Computed properties of Cr2Fe4CoRu (P-4m2)

This crystal was modelled from CrFe2Rh (I-4m2) by replacing Rh by Co, then making a 1 + 1 superlattice of Co and Ru (001) planes.

GPAW relaxed the cell in PBEsol, with GPAW's PBE PAW data sets, plane waves to 650 eV, Gaussian smearing of 0.1 eV. A copy was also relaxed with the machine-learned potential PET-OMat-S.

Computing times, on virtual CPUs of a shared AMD EPYC server
Method | k-points | One run
PBEsol (GPAW) | 11×11×6 | 13 min on 8 CPUs
r2SCAN (VASP) | 11×11×6 | not given
PET-OMat-S | n/a | under 1 s on 1 CPU
PBEsol+DMFT (w2dynamics) | 14×14×8 | not given
One run is the wall time to compute the 8-atom cell from scratch, at fixed geometry with those k-points, plus any analysis of its bands, orbitals and charges, which differs between methods. DMFT's k-points and times are for primitive cells, which can have fewer atoms, and one run covers its bands and all the iterations of its loop.

The spins were started parallel, and another order may lie lower.

Tetragonal, P-4m2 (No. 115), with a = 3.535 Å, c = 6.969 Å
Cr 2g (0, 1/2, 0.262)
Fe 2g (1/2, 0, 0.257), 1a (0, 0, 0), 1c (1/2, 1/2, 1/2)
Ru 1b (1/2, 1/2, 0)
Co 1d (0, 0, 1/2)

At 0 K, PET-OMat-S finds no imaginary vibration in a supercell of 32 atoms.

Formation energy (eV/atom): PET-OMat-S gives 0.073
Volume per atom (Å³): PET-OMat-S gives 11.71
Bulk modulus (GPa): PET-OMat-S gives 89

Dynamical mean-field theory (PBEsol+DMFT in w2dynamics; U = 7.3 eV and J = 0.88 eV on Co d; U = 4.5 eV and J = 0.7 eV on Cr d; U = 6.6 eV and J = 0.82 eV on Fe d; U = 4.7 eV and J = 0.62 eV on Ru d) describes the paramagnet at 600 K. Such results depend on U and J. The paramagnet is a Fermi liquid. It has a mass enhancement of 1.8 and unscreened d moments of up to 0.7 μB.